Crystal record: WCr2B3 (Amm2)

The starting structure is that of CrB (Cmcm), with 1/3 of the Cr replaced by W in one ordered arrangement.

Method
We optimised the atoms and lattice with plane-wave PBEsol in VASP, keeping the symmetry. We then ran r2SCAN (VASP) on the result. For comparison we relaxed it with the machine-learned potential PET-OMat-S.

Computing times, on virtual CPUs of a shared server
Method | k-points | One run
PBEsol (VASP) | 4×11×11 | 2.8 min on 4 CPUs
r2SCAN (VASP) | 4×11×11 | 3.4 min on 8 CPUs
PET-OMat-S | n/a | under 1 s on 1 CPU
One run is the wall time to compute the 12-atom cell from scratch, at fixed geometry with those k-points, plus any analysis of its bands, orbitals and charges, which differs between methods.

The density of states is a broadened average over interpolated bands, and can be 20% or more from the value at the Fermi level itself. The properties listed below are for a state with no moment on Cr.

Structure
The crystal is orthorhombic (Amm2). Its primitive cell in POSCAR format:
WCr2B3
1.0
0 8.873 0
-1.5038 0 4.0153
1.5038 0 4.0153
B Cr W
6 4 2
Direct
0.5 0.4413 0.4413
0.3296 0.5657 0.5657
0.1587 0.4376 0.4376
0 0.5664 0.5664
0.8413 0.4376 0.4376
0.6704 0.5657 0.5657
0.5 0.1428 0.1428
0.1608 0.1422 0.1422
0 0.856 0.856
0.8392 0.1422 0.1422
0.3284 0.8512 0.8512
0.6716 0.8512 0.8512

Properties
Formation energy (eV/atom): PBEsol gives −0.502, PET-OMat-S gives −0.452
Volume per atom (Å³): PBEsol gives 8.93, PET-OMat-S gives 9.16
Bulk modulus (GPa): PET-OMat-S gives 287
Density of states within 0.4 eV of E_F (states/eV per atom): PBEsol gives 0.63, r2SCAN gives 0.56

It has no band gap in PBEsol, and the states at the Fermi level are mainly Cr d.

Stability
At 0 K, PET-OMat-S finds no imaginary vibration in a supercell of 48 atoms.